Relaxed structures: Zr3Ti2Si3

Biaxial strain was applied to Zr3Ti2Si3 in the (100) plane. Positive strain is tensile. The atoms and the rest of the lattice relaxed, so that the only stress is the imposed one.

Zr3Ti2Si3 (Cmcm), relaxed in r2SCAN (VASP):
{"group": "Cmcm", "cell": {"a": 3.792, "b": 11.298, "c": 13.388}, "sites": [["Si", "4c", 0, 0.1531, 0.25], ["Si", "8f", 0, 0.0946, 0.5382], ["Ti", "8f", 0, 0.2723, 0.0831], ["Zr", "4c", 0, 0.1451, 0.75], ["Zr", "8f", 0, 0.4396, 0.6178]]}

Zr3Ti2Si3 (Cmcm), relaxed in PBEsol (VASP):
{"group": "Cmcm", "cell": {"a": 3.736, "b": 11.249, "c": 13.31}, "sites": [["Si", "4c", 0, 0.1518, 0.25], ["Si", "8f", 0, 0.0948, 0.5386], ["Ti", "8f", 0, 0.2711, 0.0839], ["Zr", "4c", 0, 0.1442, 0.75], ["Zr", "8f", 0, 0.4398, 0.6178]]}

Zr3Ti2Si3 (Cmcm), -1% biaxial strain in the (100) plane, relaxed in r2SCAN (VASP):
{"group": "Cmcm", "cell": {"a": 3.838, "b": 11.18, "c": 13.253}, "sites": [["Si", "4c", 0, 0.1494, 0.25], ["Si", "8f", 0, 0.0955, 0.5379], ["Ti", "8f", 0, 0.2737, 0.084], ["Zr", "4c", 0, 0.1468, 0.75], ["Zr", "8f", 0, 0.4404, 0.6176]]}

Zr3Ti2Si3 (Cmcm), -1% biaxial strain in the (100) plane, relaxed in PBEsol (VASP):
{"group": "Cmcm", "cell": {"a": 3.785, "b": 11.136, "c": 13.177}, "sites": [["Si", "4c", 0, 0.1481, 0.25], ["Si", "8f", 0, 0.0958, 0.5382], ["Ti", "8f", 0, 0.2726, 0.085], ["Zr", "4c", 0, 0.1464, 0.75], ["Zr", "8f", 0, 0.4406, 0.6176]]}

Zr3Ti2Si3 (Cmcm), -0.5% biaxial strain in the (100) plane, relaxed in r2SCAN (VASP):
{"group": "Cmcm", "cell": {"a": 3.816, "b": 11.237, "c": 13.32}, "sites": [["Si", "4c", 0, 0.1512, 0.25], ["Si", "8f", 0, 0.0951, 0.538], ["Ti", "8f", 0, 0.2731, 0.0836], ["Zr", "4c", 0, 0.146, 0.75], ["Zr", "8f", 0, 0.4401, 0.6177]]}

Zr3Ti2Si3 (Cmcm), -0.5% biaxial strain in the (100) plane, relaxed in PBEsol (VASP):
{"group": "Cmcm", "cell": {"a": 3.761, "b": 11.193, "c": 13.243}, "sites": [["Si", "4c", 0, 0.15, 0.25], ["Si", "8f", 0, 0.0953, 0.5384], ["Ti", "8f", 0, 0.2719, 0.0844], ["Zr", "4c", 0, 0.1453, 0.75], ["Zr", "8f", 0, 0.4402, 0.6177]]}

Zr3Ti2Si3 (Cmcm), +0.5% biaxial strain in the (100) plane, relaxed in r2SCAN (VASP):
{"group": "Cmcm", "cell": {"a": 3.771, "b": 11.35, "c": 13.454}, "sites": [["Si", "4c", 0, 0.1547, 0.25], ["Si", "8f", 0, 0.0942, 0.5384], ["Ti", "8f", 0, 0.2716, 0.0827], ["Zr", "4c", 0, 0.1441, 0.75], ["Zr", "8f", 0, 0.4392, 0.6179]]}

Zr3Ti2Si3 (Cmcm), +0.5% biaxial strain in the (100) plane, relaxed in PBEsol (VASP):
{"group": "Cmcm", "cell": {"a": 3.709, "b": 11.305, "c": 13.377}, "sites": [["Si", "4c", 0, 0.1535, 0.25], ["Si", "8f", 0, 0.0944, 0.5388], ["Ti", "8f", 0, 0.2703, 0.0834], ["Zr", "4c", 0, 0.1431, 0.75], ["Zr", "8f", 0, 0.4394, 0.618]]}

Zr3Ti2Si3 (Cmcm), +1% biaxial strain in the (100) plane, relaxed in r2SCAN (VASP):
{"group": "Cmcm", "cell": {"a": 3.746, "b": 11.406, "c": 13.521}, "sites": [["Si", "4c", 0, 0.1563, 0.25], ["Si", "8f", 0, 0.0937, 0.5386], ["Ti", "8f", 0, 0.2709, 0.0823], ["Zr", "4c", 0, 0.143, 0.75], ["Zr", "8f", 0, 0.4388, 0.618]]}

Zr3Ti2Si3 (Cmcm), +1% biaxial strain in the (100) plane, relaxed in PBEsol (VASP):
{"group": "Cmcm", "cell": {"a": 3.683, "b": 11.361, "c": 13.443}, "sites": [["Si", "4c", 0, 0.1553, 0.25], ["Si", "8f", 0, 0.0939, 0.539], ["Ti", "8f", 0, 0.2696, 0.0829], ["Zr", "4c", 0, 0.1419, 0.75], ["Zr", "8f", 0, 0.4389, 0.6181]]}

Zr3Ti2Si3 (Cmcm), +1% biaxial strain in the (100) plane, other dimensions held, relaxed in r2SCAN (VASP):
{"group": "Cmcm", "cell": {"a": 3.794, "b": 11.406, "c": 13.521}, "sites": [["Si", "4c", 0, 0.1554, 0.25], ["Si", "8f", 0, 0.0941, 0.5384], ["Ti", "8f", 0, 0.2718, 0.0823], ["Zr", "4c", 0, 0.1448, 0.75], ["Zr", "8f", 0, 0.4391, 0.6177]]}

Zr3Ti2Si3 (Cmcm), +1% biaxial strain in the (100) plane, other dimensions held, relaxed in PBEsol (VASP):
{"group": "Cmcm", "cell": {"a": 3.736, "b": 11.361, "c": 13.443}, "sites": [["Si", "4c", 0, 0.154, 0.25], ["Si", "8f", 0, 0.0944, 0.5388], ["Ti", "8f", 0, 0.2705, 0.0831], ["Zr", "4c", 0, 0.1439, 0.75], ["Zr", "8f", 0, 0.4394, 0.6178]]}
